Relaxed structures: Ce2Pd2In

In Ce2Pd2In, one In atom in 6 was replaced by Ge or Cd. All runs used one cell of 30 atoms, in which the atoms and the lattice relaxed.

Ce2Pd2In (P4/mbm), spin-polarized, relaxed in PBEsol (our DFT code):
{"group": "P4/mbm", "cell": {"a": 7.679, "c": 3.764}, "sites": [["Ce", "4g", 0.1745, 0.6745, 0], ["In", "2b", 0, 0, 0.5], ["Pd", "4h", 0.1297, 0.3703, 0.5]]}

Ce2Pd2In (P4/mbm), spin-polarized, relaxed in r2SCAN (VASP) (doubtful):
{"group": "P4/mbm", "cell": {"a": 7.836, "c": 3.815}, "sites": [["Ce", "4g", 0.1757, 0.6757, 0], ["In", "2b", 0, 0, 0.5], ["Pd", "4h", 0.1286, 0.3714, 0.5]]}

Ge substituting for In in Ce2Pd2In (P4/mbm), 1 in 6, spin-polarized, relaxed in PBEsol (our DFT code):
{"group": "P4/m", "cell": {"a": 7.63, "c": 11.323}, "sites": [["Ce", "4k", 0.1797, 0.6692, 0.5], ["Ce", "8l", 0.1689, 0.6842, 0.1644], ["Ge", "1a", 0, 0, 0], ["In", "1c", 0.5, 0.5, 0], ["In", "2g", 0, 0, 0.3477], ["In", "2h", 0.5, 0.5, 0.3226], ["Pd", "4j", 0.1283, 0.3701, 0], ["Pd", "8l", 0.1298, 0.3705, 0.3321]]}

Cd substituting for In in Ce2Pd2In (P4/mbm), 1 in 6, spin-polarized, relaxed in PBEsol (our DFT code):
{"group": "P4/m", "cell": {"a": 7.677, "c": 11.297}, "sites": [["Cd", "1a", 0, 0, 0], ["Ce", "4k", 0.1743, 0.6741, 0.5], ["Ce", "8l", 0.1741, 0.6742, 0.1667], ["In", "1c", 0.5, 0.5, 0], ["In", "2g", 0, 0, 0.3324], ["In", "2h", 0.5, 0.5, 0.333], ["Pd", "4j", 0.1311, 0.3713, 0], ["Pd", "8l", 0.1298, 0.3703, 0.3332]]}
